Relaxed structures: RbCl

Films of RbCl with (001) faces were cut to different thicknesses. Each has the bulk's composition, and bare surfaces. The in-plane lattice was held at the bulk's, and all atoms relaxed.

The (001) surface of RbCl (Fm-3m), 6.5 Å film, relaxed in PBEsol (VASP):
4
Lattice="4.6273 0 0 0 4.6273 0 0 0 16.272" pbc="T T F"
Cl 0 0 6.517
Rb 2.314 2.314 6.533
Rb 0 0 9.739
Cl 2.314 2.314 9.754

The (001) surface of RbCl (Fm-3m), 13.1 Å film, relaxed in PBEsol (VASP):
8
Lattice="4.6273 0 0 0 4.6273 0 0 0 22.8159" pbc="T T F"
Cl 0 0 6.514
Rb 2.314 2.314 6.531
Rb 0 0 9.768
Cl 2.314 2.314 9.767
Cl 0 0 13.049
Rb 2.314 2.314 13.048
Rb 0 0 16.285
Cl 2.314 2.314 16.302

The (001) surface of RbCl (Fm-3m), 16.4 Å film, relaxed in PBEsol (VASP):
10
Lattice="4.6273 0 0 0 4.6273 0 0 0 26.0879" pbc="T T F"
Cl 0 0 6.508
Rb 2.314 2.314 6.526
Rb 0 0 9.764
Cl 2.314 2.314 9.764
Cl 0 0 13.044
Rb 2.314 2.314 13.044
Rb 0 0 16.324
Cl 2.314 2.314 16.324
Cl 0 0 19.58
Rb 2.314 2.314 19.562
